Relaxed structures: SrMnSi2

In SrMnSi2 at 4 GPa, every Mn atom was replaced by Cr or Co. Each began in the structure of SrMnSi2, and the atoms and the lattice relaxed at 4 GPa within its symmetry.

SrCrSi2 (I4/mmm), at 4 GPa, relaxed in PBE (VASP):
{"group": "I4/mmm", "cell": {"a": 3.534, "c": 24.672}, "sites": [["Cr", "4d", 0, 0.5, 0.25], ["Si", "4c", 0, 0.5, 0], ["Si", "4e", 0, 0, 0.3172], ["Sr", "4e", 0, 0, 0.1124]]}

SrCoSi2 (I4/mmm), at 4 GPa, relaxed in PBE (VASP):
{"group": "I4/mmm", "cell": {"a": 3.72, "c": 22.344}, "sites": [["Co", "4d", 0, 0.5, 0.25], ["Si", "4c", 0, 0.5, 0], ["Si", "4e", 0, 0, 0.3041], ["Sr", "4e", 0, 0, 0.1192]]}
